Relaxed structures: Mn3N2

Films of Mn3N2 with (110) faces were cut to different thicknesses. Each has the bulk's composition, and bare surfaces. The in-plane lattice was held at the bulk's, and all atoms relaxed.

Mn3N2 (I4/mmm), spin-polarized, not the ground state, relaxed in r2SCAN:
{"group": "I4/mmm", "cell": {"a": 2.93, "c": 12.062}, "sites": [["Mn", "2a", 0, 0, 0], ["Mn", "4e", 0, 0, 0.3376], ["N", "4e", 0, 0, 0.161]]}

The (110) surface of Mn3N2 (I4/mmm), 4.0 Å film, spin-polarized, not the ground state, relaxed in r2SCAN:
10
Lattice="4.144 0 0 -2.072 6.0326 0 0 0 14.9756" pbc="T T F"
Mn 2.072 0 6.375
N 2.072 1.949 6.37
Mn 0 2.029 6.42
Mn 2.072 4.004 6.42
N 0 4.084 6.37
Mn 0 0 8.6
N 0 1.949 8.606
Mn 2.072 2.029 8.555
Mn 0 4.004 8.555
N 2.072 4.084 8.606

The (110) surface of Mn3N2 (I4/mmm), 4.0 Å film, spin-polarized, not the ground state, relaxed in PBEsol:
10
Lattice="3.9504 0 0 -1.9752 5.9267 0 0 0 14.9756" pbc="T T F"
N 1.975 1.861 6.408
N 0 4.065 6.408
Mn 0 2.115 6.645
Mn 1.975 3.812 6.645
Mn 1.975 0 6.696
Mn 0 0 8.279
Mn 1.975 2.115 8.331
Mn 0 3.812 8.331
N 0 1.861 8.567
N 1.975 4.065 8.567

The (110) surface of Mn3N2 (I4/mmm), 5.9 Å film, spin-polarized, not the ground state, relaxed in r2SCAN:
15
Lattice="4.144 0 0 -2.072 6.0326 0 0 0 16.9513" pbc="T T F"
Mn 2.072 0 6.354
Mn 0 2.038 6.414
N 2.072 1.955 6.389
Mn 2.072 3.995 6.414
N 0 4.078 6.389
Mn 0 0 8.476
N 0 1.931 8.476
Mn 2.072 1.948 8.476
Mn 0 4.084 8.476
N 2.072 4.102 8.476
Mn 0 2.038 10.538
Mn 2.072 3.995 10.538
Mn 2.072 0 10.598
N 2.072 1.955 10.562
N 0 4.078 10.562

The (110) surface of Mn3N2 (I4/mmm), 5.9 Å film, spin-polarized, not the ground state, relaxed in PBEsol:
15
Lattice="3.9504 0 0 -1.9752 5.9267 0 0 0 16.9513" pbc="T T F"
N 1.975 1.837 6.418
N 0 4.09 6.418
Mn 0 2.13 6.549
Mn 1.975 3.797 6.549
Mn 1.975 0 6.783
Mn 0 0 8.476
N 0 1.906 8.476
Mn 1.975 1.967 8.476
Mn 0 3.959 8.476
N 1.975 4.021 8.476
Mn 1.975 0 10.168
Mn 0 2.13 10.403
Mn 1.975 3.797 10.403
N 1.975 1.837 10.533
N 0 4.09 10.533

The (110) surface of Mn3N2 (I4/mmm), 7.9 Å film, spin-polarized, not the ground state, relaxed in r2SCAN:
20
Lattice="4.144 0 0 -2.072 6.0326 0 0 0 18.9269" pbc="T T F"
Mn 2.072 0 6.301
Mn 0 2.026 6.324
N 2.072 1.951 6.348
Mn 2.072 4.006 6.324
N 0 4.082 6.348
Mn 0 0 8.417
Mn 2.072 1.961 8.429
Mn 0 4.072 8.429
N 0 1.947 8.483
N 2.072 4.085 8.483
N 2.072 1.947 10.444
N 0 4.085 10.444
Mn 2.072 0 10.51
Mn 0 1.961 10.498
Mn 2.072 4.072 10.498
Mn 0 0 12.626
N 0 1.951 12.579
Mn 2.072 2.026 12.603
Mn 0 4.006 12.603
N 2.072 4.082 12.579

The (110) surface of Mn3N2 (I4/mmm), 7.9 Å film, spin-polarized, not the ground state, relaxed in PBEsol:
20
Lattice="3.9504 0 0 -1.9752 5.9267 0 0 0 18.9269" pbc="T T F"
N 1.975 1.823 6.449
N 0 4.104 6.449
Mn 0 2.153 6.576
Mn 1.975 3.774 6.576
Mn 1.975 0 6.855
Mn 0 0 8.538
N 0 1.872 8.482
Mn 1.975 2.051 8.486
Mn 0 3.875 8.486
N 1.975 4.055 8.482
Mn 1.975 0 10.389
N 1.975 1.872 10.445
Mn 0 2.051 10.441
Mn 1.975 3.875 10.441
N 0 4.055 10.445
Mn 0 0 12.072
Mn 1.975 2.153 12.351
Mn 0 3.774 12.351
N 0 1.823 12.478
N 1.975 4.104 12.478
